Relaxed structures: CaLaPt4Sn2

In CaLaPt4Sn2, one Sn atom in 8 was replaced by In or Pb. All runs used one cell of 32 atoms, in which the atoms and the lattice relaxed.

CaLaPt4Sn2 (P-6m2), relaxed in r2SCAN+SOC:
{"group": "P-6m2", "cell": {"a": 4.568, "c": 9.403}, "sites": [["Ca", "1a", 0, 0, 0], ["La", "1d", "1/3", "2/3", 0.5], ["Pt", "2g", 0, 0, 0.3239], ["Pt", "2h", "1/3", "2/3", 0.1662], ["Sn", "2i", "2/3", "1/3", 0.2366]]}

In substituting for Sn in CaLaPt4Sn2 (P-6m2), 1 in 8, relaxed in r2SCAN:
{"group": "P3m1", "cell": {"a": 9.151, "c": 9.385}, "sites": [["Ca", "1c", "2/3", "1/3", 0.0005], ["Ca", "3d", 0.1658, 0.3315, 0], ["In", "1a", 0, 0, 0.237], ["La", "1b", "1/3", "2/3", 0.4998], ["La", "3d", 0.3333, 0.1667, 0.4999], ["Pt", "1b", "1/3", "2/3", 0.1606], ["Pt", "1b", "1/3", "2/3", 0.8346], ["Pt", "1c", "2/3", "1/3", 0.3282], ["Pt", "1c", "2/3", "1/3", 0.6748], ["Pt", "3d", 0.1668, 0.3336, 0.6752], ["Pt", "3d", 0.1677, 0.3354, 0.3247], ["Pt", "3d", 0.3335, 0.1668, 0.8346], ["Pt", "3d", 0.3362, 0.1681, 0.1665], ["Sn", "1a", 0, 0, 0.7613], ["Sn", "3d", 0, 0.5, 0.7634], ["Sn", "3d", 0.0007, 0.5004, 0.2367]]}

In substituting for Sn in CaLaPt4Sn2 (P-6m2), 1 in 8, relaxed in PBEsol:
{"group": "P3m1", "cell": {"a": 9.12, "c": 9.178}, "sites": [["Ca", "1c", "2/3", "1/3", 0.0004], ["Ca", "3d", 0.166, 0.3319, 0.0001], ["In", "1a", 0, 0, 0.2372], ["La", "1b", "1/3", "2/3", 0.4996], ["La", "3d", 0.3333, 0.1666, 0.4998], ["Pt", "1b", "1/3", "2/3", 0.1599], ["Pt", "1b", "1/3", "2/3", 0.8364], ["Pt", "1c", "2/3", "1/3", 0.3323], ["Pt", "1c", "2/3", "1/3", 0.6704], ["Pt", "3d", 0.1668, 0.3336, 0.6699], ["Pt", "3d", 0.1675, 0.3349, 0.33], ["Pt", "3d", 0.3334, 0.1667, 0.8372], ["Pt", "3d", 0.3361, 0.168, 0.1638], ["Sn", "1a", 0, 0, 0.7611], ["Sn", "3d", 0.0005, 0.5003, 0.2371], ["Sn", "3d", 0.5, 0, 0.763]]}

In substituting for Sn in CaLaPt4Sn2 (P-6m2), 1 in 8, relaxed in r2SCAN+SOC:
{"group": "P3m1", "cell": {"a": 9.143, "c": 9.381}, "sites": [["Ca", "1c", "2/3", "1/3", 0.0004], ["Ca", "3d", 0.1658, 0.3315, 0.0001], ["In", "1a", 0, 0, 0.237], ["La", "1b", "1/3", "2/3", 0.4997], ["La", "3d", 0.3332, 0.1666, 0.4997], ["Pt", "1b", "1/3", "2/3", 0.1608], ["Pt", "1b", "1/3", "2/3", 0.8349], ["Pt", "1c", "2/3", "1/3", 0.3271], ["Pt", "1c", "2/3", "1/3", 0.676], ["Pt", "3d", 0.1668, 0.3337, 0.6763], ["Pt", "3d", 0.1677, 0.3354, 0.3235], ["Pt", "3d", 0.3335, 0.1668, 0.8344], ["Pt", "3d", 0.3363, 0.1681, 0.1665], ["Sn", "1a", 0, 0, 0.7617], ["Sn", "3d", 0.0001, 0.5, 0.7637], ["Sn", "3d", 0.0007, 0.5003, 0.2365]]}

Pb substituting for Sn in CaLaPt4Sn2 (P-6m2), 1 in 8, relaxed in r2SCAN:
{"group": "P3m1", "cell": {"a": 9.177, "c": 9.353}, "sites": [["Ca", "1c", "2/3", "1/3", 0.998], ["Ca", "3d", 0.1667, 0.3333, 0.0004], ["La", "1b", "1/3", "2/3", 0.5022], ["La", "3d", 0.3347, 0.1673, 0.4993], ["Pb", "1a", 0, 0, 0.2358], ["Pt", "1b", "1/3", "2/3", 0.1613], ["Pt", "1b", "1/3", "2/3", 0.8383], ["Pt", "1c", "2/3", "1/3", 0.3259], ["Pt", "1c", "2/3", "1/3", 0.6736], ["Pt", "3d", 0.1664, 0.3327, 0.6739], ["Pt", "3d", 0.171, 0.342, 0.3312], ["Pt", "3d", 0.3329, 0.1665, 0.8347], ["Pt", "3d", 0.3421, 0.1711, 0.1612], ["Sn", "1a", 0, 0, 0.7627], ["Sn", "3d", 0.0005, 0.5003, 0.7633], ["Sn", "3d", 0.0009, 0.5005, 0.2368]]}

Pb substituting for Sn in CaLaPt4Sn2 (P-6m2), 1 in 8, relaxed in PBEsol:
{"group": "P3m1", "cell": {"a": 9.145, "c": 9.162}, "sites": [["Ca", "1c", "2/3", "1/3", 0.9979], ["Ca", "3d", 0.1669, 0.3337, 0.0005], ["La", "1b", "1/3", "2/3", 0.5025], ["La", "3d", 0.334, 0.167, 0.4992], ["Pb", "1a", 0, 0, 0.2362], ["Pt", "1b", "1/3", "2/3", 0.1616], ["Pt", "1b", "1/3", "2/3", 0.839], ["Pt", "1c", "2/3", "1/3", 0.3311], ["Pt", "1c", "2/3", "1/3", 0.6682], ["Pt", "3d", 0.1663, 0.3326, 0.67], ["Pt", "3d", 0.1707, 0.3414, 0.3345], ["Pt", "3d", 0.3329, 0.1665, 0.8364], ["Pt", "3d", 0.3419, 0.1709, 0.1596], ["Sn", "1a", 0, 0, 0.7624], ["Sn", "3d", 0.0001, 0.5001, 0.7628], ["Sn", "3d", 0.0005, 0.5003, 0.2374]]}

Pb substituting for Sn in CaLaPt4Sn2 (P-6m2), 1 in 8, relaxed in r2SCAN+SOC:
{"group": "P3m1", "cell": {"a": 9.169, "c": 9.351}, "sites": [["Ca", "1c", "2/3", "1/3", 0.998], ["Ca", "3d", 0.1664, 0.3329, 0.0004], ["La", "1b", "1/3", "2/3", 0.502], ["La", "3d", 0.3345, 0.1673, 0.4994], ["Pb", "1a", 0, 0, 0.2355], ["Pt", "1b", "1/3", "2/3", 0.162], ["Pt", "1b", "1/3", "2/3", 0.8378], ["Pt", "1c", "2/3", "1/3", 0.3248], ["Pt", "1c", "2/3", "1/3", 0.6741], ["Pt", "3d", 0.1664, 0.3329, 0.6748], ["Pt", "3d", 0.1709, 0.3418, 0.3298], ["Pt", "3d", 0.333, 0.1665, 0.8339], ["Pt", "3d", 0.3418, 0.1709, 0.1626], ["Sn", "1a", 0, 0, 0.7626], ["Sn", "3d", 0.0005, 0.5003, 0.7636], ["Sn", "3d", 0.0009, 0.5005, 0.2365]]}
